Relaxed structures: PbMg2S3

In PbMg2S3, every Pb atom was replaced by Zn, Sn or Hg. Each began in the structure of PbMg2S3, and the atoms and the lattice relaxed within its symmetry.

PbMg2S3 (P3m1), unstable to distortion according to a learned potential, relaxed in LDA (GPAW):
{"group": "P3m1", "cell": {"a": 4.011, "c": 10.783}, "sites": [["Mg", "1a", 0, 0, 0.9791], ["Mg", "1c", "2/3", "1/3", 0.6872], ["Pb", "1b", "1/3", "2/3", 0.3267], ["S", "1a", 0, 0, 0.7506], ["S", "1b", "1/3", "2/3", 0.0476], ["S", "1c", "2/3", "1/3", 0.4587]]}

PbMg2S3 (P3m1), unstable to distortion according to a learned potential, relaxed in r2SCAN+rVV10 (VASP):
{"group": "P3m1", "cell": {"a": 4.046, "c": 10.941}, "sites": [["Mg", "1a", 0, 0, 0.9782], ["Mg", "1c", "2/3", "1/3", 0.6877], ["Pb", "1b", "1/3", "2/3", 0.327], ["S", "1a", 0, 0, 0.7508], ["S", "1b", "1/3", "2/3", 0.0462], ["S", "1c", "2/3", "1/3", 0.4602]]}

PbMg2S3 (P3m1), unstable to distortion according to a learned potential, relaxed in vdW-DF (SIESTA):
{"group": "P3m1", "cell": {"a": 4.179, "c": 11.165}, "sites": [["Mg", "1a", 0, 0, 0.9793], ["Mg", "1c", "2/3", "1/3", 0.6875], ["Pb", "1b", "1/3", "2/3", 0.3266], ["S", "1a", 0, 0, 0.7508], ["S", "1b", "1/3", "2/3", 0.0468], ["S", "1c", "2/3", "1/3", 0.4589]]}

ZnMg2S3 (P3m1), relaxed in HSE06 (VASP):
{"group": "P3m1", "cell": {"a": 3.942, "c": 9.677}, "sites": [["Mg", "1a", 0, 0, 0.0039], ["Mg", "1c", "2/3", "1/3", 0.6629], ["S", "1a", 0, 0, 0.7508], ["S", "1b", "1/3", "2/3", 0.09], ["S", "1c", "2/3", "1/3", 0.4097], ["Zn", "1b", "1/3", "2/3", 0.3327]]}

ZnMg2S3 (P3m1), relaxed in PBEsol (Quantum ESPRESSO):
{"group": "P3m1", "cell": {"a": 3.92, "c": 9.648}, "sites": [["Mg", "1a", 0, 0, 0.0045], ["Mg", "1c", "2/3", "1/3", 0.6614], ["S", "1a", 0, 0, 0.7511], ["S", "1b", "1/3", "2/3", 0.0924], ["S", "1c", "2/3", "1/3", 0.4076], ["Zn", "1b", "1/3", "2/3", 0.3329]]}

ZnMg2S3 (P3m1), relaxed in r2SCAN (VASP):
{"group": "P3m1", "cell": {"a": 3.932, "c": 9.654}, "sites": [["Mg", "1a", 0, 0, 0.0042], ["Mg", "1c", "2/3", "1/3", 0.6625], ["S", "1a", 0, 0, 0.7509], ["S", "1b", "1/3", "2/3", 0.0909], ["S", "1c", "2/3", "1/3", 0.4089], ["Zn", "1b", "1/3", "2/3", 0.3326]]}

ZnMg2S3 (P3m1), relaxed in LDA (GPAW):
{"group": "P3m1", "cell": {"a": 3.872, "c": 9.546}, "sites": [["Mg", "1a", 0, 0, 0.0045], ["Mg", "1c", "2/3", "1/3", 0.6608], ["S", "1a", 0, 0, 0.7512], ["S", "1b", "1/3", "2/3", 0.0934], ["S", "1c", "2/3", "1/3", 0.407], ["Zn", "1b", "1/3", "2/3", 0.3331]]}

ZnMg2S3 (P3m1), relaxed in vdW-DF (SIESTA):
{"group": "P3m1", "cell": {"a": 4.03, "c": 9.856}, "sites": [["Mg", "1a", 0, 0, 0.0048], ["Mg", "1c", "2/3", "1/3", 0.6627], ["S", "1a", 0, 0, 0.7506], ["S", "1b", "1/3", "2/3", 0.0897], ["S", "1c", "2/3", "1/3", 0.4093], ["Zn", "1b", "1/3", "2/3", 0.333]]}

SnMg2S3 (P3m1), unstable to distortion according to a learned potential, relaxed in PBEsol (Quantum ESPRESSO):
{"group": "P3m1", "cell": {"a": 4.016, "c": 10.908}, "sites": [["Mg", "1a", 0, 0, 0.9798], ["Mg", "1c", "2/3", "1/3", 0.6862], ["S", "1a", 0, 0, 0.7506], ["S", "1b", "1/3", "2/3", 0.0494], ["S", "1c", "2/3", "1/3", 0.456], ["Sn", "1b", "1/3", "2/3", 0.328]]}

SnMg2S3 (P3m1), unstable to distortion according to a learned potential, relaxed in r2SCAN (VASP):
{"group": "P3m1", "cell": {"a": 4.02, "c": 11.022}, "sites": [["Mg", "1a", 0, 0, 0.9785], ["Mg", "1c", "2/3", "1/3", 0.6879], ["S", "1a", 0, 0, 0.7497], ["S", "1b", "1/3", "2/3", 0.0451], ["S", "1c", "2/3", "1/3", 0.4583], ["Sn", "1b", "1/3", "2/3", 0.3305]]}

SnMg2S3 (P3m1), unstable to distortion according to a learned potential, relaxed in LDA (GPAW):
{"group": "P3m1", "cell": {"a": 3.969, "c": 10.806}, "sites": [["Mg", "1a", 0, 0, 0.9797], ["Mg", "1c", "2/3", "1/3", 0.6859], ["S", "1a", 0, 0, 0.7509], ["S", "1b", "1/3", "2/3", 0.0497], ["S", "1c", "2/3", "1/3", 0.4565], ["Sn", "1b", "1/3", "2/3", 0.3274]]}

SnMg2S3 (P3m1), unstable to distortion according to a learned potential, relaxed in vdW-DF (SIESTA):
{"group": "P3m1", "cell": {"a": 4.144, "c": 11.175}, "sites": [["Mg", "1a", 0, 0, 0.98], ["Mg", "1c", "2/3", "1/3", 0.6871], ["S", "1a", 0, 0, 0.7503], ["S", "1b", "1/3", "2/3", 0.0475], ["S", "1c", "2/3", "1/3", 0.4569], ["Sn", "1b", "1/3", "2/3", 0.3281]]}

HgMg2S3 (P3m1), relaxed in HSE06 (VASP):
{"group": "P3m1", "cell": {"a": 4.073, "c": 9.919}, "sites": [["Hg", "1b", "1/3", "2/3", 0.3297], ["Mg", "1a", 0, 0, 0.9978], ["Mg", "1c", "2/3", "1/3", 0.6733], ["S", "1a", 0, 0, 0.7504], ["S", "1b", "1/3", "2/3", 0.0723], ["S", "1c", "2/3", "1/3", 0.4266]]}

HgMg2S3 (P3m1), relaxed in r2SCAN (VASP):
{"group": "P3m1", "cell": {"a": 4.07, "c": 9.925}, "sites": [["Hg", "1b", "1/3", "2/3", 0.3288], ["Mg", "1a", 0, 0, 0.9977], ["Mg", "1c", "2/3", "1/3", 0.6738], ["S", "1a", 0, 0, 0.7506], ["S", "1b", "1/3", "2/3", 0.0713], ["S", "1c", "2/3", "1/3", 0.4276]]}

HgMg2S3 (P3m1), relaxed in LDA (GPAW):
{"group": "P3m1", "cell": {"a": 4.022, "c": 9.753}, "sites": [["Hg", "1b", "1/3", "2/3", 0.33], ["Mg", "1a", 0, 0, 0.9988], ["Mg", "1c", "2/3", "1/3", 0.6733], ["S", "1a", 0, 0, 0.75], ["S", "1b", "1/3", "2/3", 0.0726], ["S", "1c", "2/3", "1/3", 0.4254]]}

HgMg2S3 (P3m1), relaxed in r2SCAN+rVV10 (VASP):
{"group": "P3m1", "cell": {"a": 4.056, "c": 9.894}, "sites": [["Hg", "1b", "1/3", "2/3", 0.3286], ["Mg", "1a", 0, 0, 0.9978], ["Mg", "1c", "2/3", "1/3", 0.6739], ["S", "1a", 0, 0, 0.7506], ["S", "1b", "1/3", "2/3", 0.0713], ["S", "1c", "2/3", "1/3", 0.4277]]}

HgMg2S3 (P3m1), relaxed in vdW-DF (SIESTA):
{"group": "P3m1", "cell": {"a": 4.17, "c": 10.052}, "sites": [["Hg", "1b", "1/3", "2/3", 0.3315], ["Mg", "1a", 0, 0, 0.9997], ["Mg", "1c", "2/3", "1/3", 0.6731], ["S", "1a", 0, 0, 0.7499], ["S", "1b", "1/3", "2/3", 0.0708], ["S", "1c", "2/3", "1/3", 0.425]]}

HgMg2S3 (P3m1), held on the lattice of PbMg2S3, relaxed in HSE06 (VASP):
{"group": "P3m1", "cell": {"a": 4.073, "c": 10.966}, "sites": [["Hg", "1b", "1/3", "2/3", 0.3255], ["Mg", "1a", 0, 0, 0.9957], ["Mg", "1c", "2/3", "1/3", 0.6693], ["S", "1a", 0, 0, 0.7541], ["S", "1b", "1/3", "2/3", 0.0781], ["S", "1c", "2/3", "1/3", 0.4274]]}

HgMg2S3 (P3m1), held on the lattice of PbMg2S3, relaxed in PBEsol (Quantum ESPRESSO):
{"group": "P3m1", "cell": {"a": 4.06, "c": 10.882}, "sites": [["Hg", "1b", "1/3", "2/3", 0.3244], ["Mg", "1a", 0, 0, 0.9962], ["Mg", "1c", "2/3", "1/3", 0.6683], ["S", "1a", 0, 0, 0.7548], ["S", "1b", "1/3", "2/3", 0.0799], ["S", "1c", "2/3", "1/3", 0.4264]]}

HgMg2S3 (P3m1), held on the lattice of PbMg2S3, relaxed in r2SCAN (VASP):
{"group": "P3m1", "cell": {"a": 4.063, "c": 10.978}, "sites": [["Hg", "1b", "1/3", "2/3", 0.3239], ["Mg", "1a", 0, 0, 0.9948], ["Mg", "1c", "2/3", "1/3", 0.6696], ["S", "1a", 0, 0, 0.7549], ["S", "1b", "1/3", "2/3", 0.0772], ["S", "1c", "2/3", "1/3", 0.4295]]}

HgMg2S3 (P3m1), held on the lattice of PbMg2S3, relaxed in LDA (GPAW):
{"group": "P3m1", "cell": {"a": 4.011, "c": 10.784}, "sites": [["Hg", "1b", "1/3", "2/3", 0.3237], ["Mg", "1a", 0, 0, 0.9959], ["Mg", "1c", "2/3", "1/3", 0.6677], ["S", "1a", 0, 0, 0.7552], ["S", "1b", "1/3", "2/3", 0.0806], ["S", "1c", "2/3", "1/3", 0.4269]]}

HgMg2S3 (P3m1), held on the lattice of PbMg2S3, relaxed in vdW-DF (SIESTA):
{"group": "P3m1", "cell": {"a": 4.179, "c": 11.166}, "sites": [["Hg", "1b", "1/3", "2/3", 0.3268], ["Mg", "1a", 0, 0, 0.9977], ["Mg", "1c", "2/3", "1/3", 0.6683], ["S", "1a", 0, 0, 0.7533], ["S", "1b", "1/3", "2/3", 0.0787], ["S", "1c", "2/3", "1/3", 0.4252]]}
